Crystal record: Ti3N2 (R3m)

This crystal was derived from Hf3N2 (R3m) by replacing Hf by Ti.

We optimised the atoms and lattice with plane-wave r2SCAN in our DFT code, keeping the symmetry. For comparison we relaxed it with PBEsol (our DFT code).

Computing times, on virtual CPUs of a shared AMD EPYC server
Method | k-points | One run
r2SCAN (our DFT code) | 13×13×13 | 56 s on 1 CPU
PBEsol (our DFT code) | 13×13×13 | 31 s on 1 CPU
r2SCAN+rVV10 (VASP) | 13×13×13 | not given
M11-L (VASP) | 13×13×13 | not given
HSE06 (our DFT code) | 11×11×11 | 48 s on 8 CPUs
One run is the wall time to compute the 5-atom cell from scratch, at fixed geometry with those k-points, plus any analysis of its bands, orbitals and charges, which differs between methods.

The plasma energy is the unscreened one, from the bands' slopes on the Fermi surface, which was sampled on a fine grid of its own, and not on the k-mesh. It is not the plasmon's energy, which is shifted by transitions between bands. Among metals that have been measured, Drude fits to optical data mostly come within 10% of such values for simple and noble metals. They are up to about 40% lower for transition metals and their compounds, and lower still for strongly correlated ones. The mean over directions is a root mean square. The product ρλ of resistivity and mean free path follows from the Fermi surface alone, which was sampled on a fine grid of its own, and not on the k-mesh. It assumes one mean free path λ for all electrons, and gives neither ρ nor λ by itself. The smaller it is, the less resistivity a thin film's or wire's surfaces add. As a guide to real films it is rough: among metals that have been measured, fits to resistivity against thickness match it for some, and are larger for most, at times tenfold. The mean over directions is a harmonic one.

Formation energy (eV/atom): r2SCAN gives −1.575, PBEsol gives −1.562
Volume per atom (Å³): r2SCAN gives 11.26, PBEsol gives 11.02
Drude plasma energy (mean over directions), in eV: r2SCAN gives 2.64, PBEsol gives 2.74
Resistivity times mean free path, ρλ (mean over directions), in 10⁻¹⁶ Ω m²: r2SCAN gives 19.0, PBEsol gives 14.7

It has no band gap in r2SCAN, and the states at the Fermi level are mainly Ti d. It has none in HSE06 either.

At 0 K, PBEsol finds it unstable against strain.

Trigonal, R3m (No. 160, hexagonal axes), with a = 2.990 Å, c = 21.817 Å
N 3a (0, 0, 0.6074), 3a (0, 0, 0.7277)
Ti 3a (0, 0, 0), 3a (0, 0, 0.2242), 3a (0, 0, 0.4445)